Monoclinic Mn5Re2O12 from first principles

The starting structure is that of Ho5Re2O12 (C2), with Ho replaced by Mn.

Method
VASP relaxed the atoms and the lattice in PBE+U, with PBE PAW potentials (O, Mn_pv, Re), a 520 eV cutoff, Gaussian smearing of 0.05 eV, U = 3.9 eV on Mn d and 5×5×3 k-points along the computed cell's own vectors. r2SCAN was run once at that geometry, with no U, from the same starting spins. The spins are collinear and spin–orbit coupling is left out, so no moment has an orbital part. An atom's moment is the part within a sphere round it, so the atoms' moments needn't add up to the cell's. In a test, such moments on V to Ni lay typically 0.2 to 0.4 μB from measured ordered moments. In a test, a search of spin orders like the one below ended with antiparallel spins for three in four known antiferromagnets, and with parallel ones for seven in eight ferromagnets.

Computing times, on virtual CPUs of a shared server
Method | k-points | Work | Runs | Total CPU time
PBE+U (VASP) | 5×5×3 | 1 cell of 19 atoms, relaxed | 8 | 5.1 h
r2SCAN (VASP) | 5×5×3 | 1 cell of 19 atoms, fixed geometry | 1 | 55 min
A total includes any relaxation, mostly from another method's geometry, and further runs for band edges, spin states, other properties or references, whose cells and meshes can differ.

A machine-learned potential finds that the relaxed structure, once disturbed, distorts and gains about 6 meV per atom or more. In a metal, r2SCAN tends to overstate moments. The PBE+U formation energy is against the pure elements, each relaxed by the same method but with no U on Mn. It includes the fitted corrections of Wang et al. (2021) that the Materials Project uses: −0.687 eV for each O and −1.668 eV for each Mn. In a test on known compounds, such values lay typically 0.05 eV per atom from measured enthalpies, and over 0.18 in one case of ten. It doesn't show whether the crystal is stable against other compounds.

Results
Property | Method and value
Net spin moment of the 19-atom cell | PBE+U gives 23.00 μB, r2SCAN gives 23.00 μB
Formation energy | PBE+U gives −1.989 eV/atom
Volume | PBE+U gives 12.17 Å³ per atom

In PBE+U the state given has parallel spins, and no gap or one of under 0.1 eV. Its spins started with sizes of 5 μB on Mn and 1 μB on Re. The crystal was first relaxed from a start with parallel spins, and two other patterns of signs were then tried at that geometry. The first state is the one given. The nearest other had antiparallel spins that don't cancel, with a net moment of 4.98 μB for this cell, and lay 22 meV per atom of Mn above it. An order that wasn't tried may lie lower. The relaxation kept the symmetry of the atoms and their starting spins. Any distortions of under 0.02 Å were then averaged out. The crystal started in the space group C2 and ended in C2/m.

Structure
The crystal is monoclinic, C2/m (No. 12), with a = 11.029 Å, b = 5.607 Å, c = 7.884 Å, β = 108.5°. These and the sites are of the conventional cell, and the computed one has 19 atoms.

Element | Site | Position | Spin moment in PBE+U (μB) | Spin moment in r2SCAN (μB)
O | 4i | 0.5336, 0, 0.3542 | 0.02 | 0.04
O | 4i | 0.0450, 0, 0.3363 | 0.04 | 0.05
O | 8j | 0.3325, 0.2532, 0.3537 | 0.01 | 0.02
O | 8j | 0.1368, 0.2399, 0.0333 | −0.10 | −0.01
Mn | 4i | 0.6792, 0, 0.2426 | 4.54 | 4.40
Mn | 2a | 0, 0, 0 | 4.07 | 3.94
Mn | 4i | 0.2937, 0, 0.1158 | 4.42 | 4.26
Re | 4h | 0, 0.2251, 1/2 | 0.17 | 0.26